Relaxed structures: SrCu2Si2

In SrCu2Si2, a fraction x of the Sr atoms was replaced by La. Every composition used one cell of 10 atoms with 2 of these sites, and the atoms and the lattice relaxed.

SrCu2Si2 (Fmmm), relaxed in PBEsol (VASP):
{"group": "Fmmm", "cell": {"a": 5.854, "b": 5.857, "c": 9.848}, "sites": [["Cu", "8f", 0.25, 0.25, 0.25], ["Si", "8i", 0, 0, 0.3758], ["Sr", "4a", 0, 0, 0]]}

SrCu2Si2 (Fmmm), relaxed in LDA (Quantum ESPRESSO):
{"group": "Fmmm", "cell": {"a": 5.781, "b": 5.785, "c": 9.73}, "sites": [["Cu", "8f", 0.25, 0.25, 0.25], ["Si", "8i", 0, 0, 0.3752], ["Sr", "4a", 0, 0, 0]]}

SrLaCu4Si4 (Cmmm), relaxed in LDA (Quantum ESPRESSO):
{"group": "Cmmm", "cell": {"a": 5.764, "b": 9.739, "c": 5.783}, "sites": [["Cu", "8m", 0.25, 0.25, 0.2496], ["La", "2a", 0, 0, 0], ["Si", "4i", 0, 0.3761, 0], ["Si", "4j", 0, 0.1244, 0.5], ["Sr", "2c", 0, 0.5, 0.5]]}

LaCu2Si2 (Fmmm), relaxed in PBEsol (VASP):
{"group": "Fmmm", "cell": {"a": 5.809, "b": 5.828, "c": 9.806}, "sites": [["Cu", "8f", 0.25, 0.25, 0.25], ["La", "4a", 0, 0, 0], ["Si", "8i", 0, 0, 0.3766]]}

LaCu2Si2 (Fmmm), relaxed in LDA (Quantum ESPRESSO):
{"group": "Fmmm", "cell": {"a": 5.763, "b": 5.78, "c": 9.703}, "sites": [["Cu", "8f", 0.25, 0.25, 0.25], ["La", "4a", 0, 0, 0], ["Si", "8i", 0, 0, 0.3756]]}
